Relaxed structures: FeSi2

In FeSi2, one Fe atom in 8 was replaced by As or Cd. All runs used one cell of 24 atoms, in which the atoms and the lattice relaxed.

FeSi2 (P4/mmm), relaxed in r2SCAN (GPAW):
{"group": "P4/mmm", "cell": {"a": 2.69, "c": 5.127}, "sites": [["Fe", "1a", 0, 0, 0], ["Si", "2h", 0.5, 0.5, 0.272]]}

As substituting for Fe in FeSi2 (P4/mmm), 1 in 8, spin-polarized, relaxed in PBEsol (VASP):
{"group": "Imm2", "cell": {"a": 7.764, "b": 10.246, "c": 7.782}, "sites": [["As", "2b", 0, 0.5, 0.044], ["Fe", "2a", 0, 0, 0.4935], ["Fe", "2a", 0, 0, 0.9854], ["Fe", "2b", 0, 0.5, 0.5158], ["Fe", "4c", 0.2392, 0.5, 0.2357], ["Fe", "4c", 0.2396, 0, 0.2412], ["Si", "4d", 0, 0.132, 0.2353], ["Si", "4d", 0, 0.1333, 0.743], ["Si", "4d", 0, 0.3518, 0.2984], ["Si", "4d", 0, 0.3662, 0.7559], ["Si", "8e", 0.2296, 0.1407, 0.4851], ["Si", "8e", 0.2459, 0.1316, 0.9974]]}

Cd substituting for Fe in FeSi2 (P4/mmm), 1 in 8, spin-polarized, relaxed in PBEsol (VASP):
{"group": "I4/mmm", "cell": {"a": 7.75, "c": 10.303}, "sites": [["Cd", "2a", 0, 0, 0], ["Fe", "2b", 0, 0, 0.5], ["Fe", "4c", 0, 0.5, 0], ["Fe", "8h", 0.2497, 0.2497, 0.5], ["Si", "16n", 0, 0.2464, 0.3684], ["Si", "16n", 0, 0.2741, 0.1431]]}

Cd substituting for Fe in FeSi2 (P4/mmm), 1 in 8, spin-polarized, relaxed in r2SCAN (GPAW) (doubtful):
{"group": "I4/mmm", "cell": {"a": 7.891, "c": 10.253}, "sites": [["Cd", "2a", 0, 0, 0], ["Fe", "2b", 0, 0, 0.5], ["Fe", "4c", 0, 0.5, 0], ["Fe", "8h", 0.2414, 0.2414, 0], ["Si", "16n", 0, 0.2486, 0.3714], ["Si", "16n", 0, 0.2776, 0.1436]]}
